VFe2Ni5 (I4/mmm)

This crystal was modelled from CrFe2Ni5 (I4/mmm) by replacing Cr by V.

Our DFT code relaxed the cell in PBEsol, with our DFT code's soft PAW datasets, plane waves to 420 eV, Gaussian smearing of 0.1 eV. A copy was also relaxed with the machine-learned potential PET-OMat-S.

Computing times, on virtual CPUs of a shared AMD EPYC server
Method | k-points | One run
PBEsol (our DFT code) | 10×10×10 | 94 s on 1 CPU
SCAN+rVV10 (VASP) | 10×10×10 | not given
r2SCAN (our DFT code) | 10×10×10 | 88 s on 1 CPU
PET-OMat-S | n/a | under 1 s on 1 CPU
PBEsol+DMFT (w2dynamics) | 12×12×12 | not given
One run is the wall time to compute the 8-atom cell from scratch, at fixed geometry with those k-points, plus any analysis of its bands, orbitals and charges, which differs between methods. DMFT's k-points and times are for primitive cells, which can have fewer atoms, and one run covers its bands and all the iterations of its loop.

Bulk VFe2Ni5 was computed with parallel spins. At its relaxed geometry under PBEsol, one antiparallel start ends about 35 meV per magnetic atom higher, and no other order was tried.

The crystal is tetragonal (I4/mmm). Its primitive cell in JSON:
{"lattice_angstrom": [[-2.4584, -2.4584, 3.5759], [2.4584, 2.4584, 3.5759], [-2.4584, 2.4584, -3.5759]], "species": ["V", "Fe", "Fe", "Ni", "Ni", "Ni", "Ni", "Ni"], "fractional": [[0.0, 0.0, 0.0], [0.5, 0.0, 0.5], [0.0, 0.5, 0.5], [0.5, 0.5, 0.0], [0.5, 0.5, 0.5], [0.5, 0.0, 0.0], [0.0, 0.0, 0.5], [0.0, 0.5, 0.0]]}

Formation energy (eV/atom): PET-OMat-S gives −0.085
Volume per atom (Å³): PET-OMat-S gives 11.22
Bulk modulus (GPa): PET-OMat-S gives 176

The hybrid HSE06 in our DFT code has no result, as it relaxes the parent to another structure. Dynamical mean-field theory (PBEsol+DMFT in w2dynamics; U = 6.6 eV and J = 0.82 eV on Fe d; U = 8.5 eV and J = 0.93 eV on Ni d; U = 4.9 eV and J = 0.64 eV on V d) describes the paramagnet at 600 K. Such results depend on U and J. The paramagnet is a bad metal, in which d electrons of Fe scatter too strongly to form quasiparticles, so it has no mass enhancement. It has unscreened d moments of up to 1.8 μB.

At 0 K, PBEsol finds no imaginary vibration at the zone centre.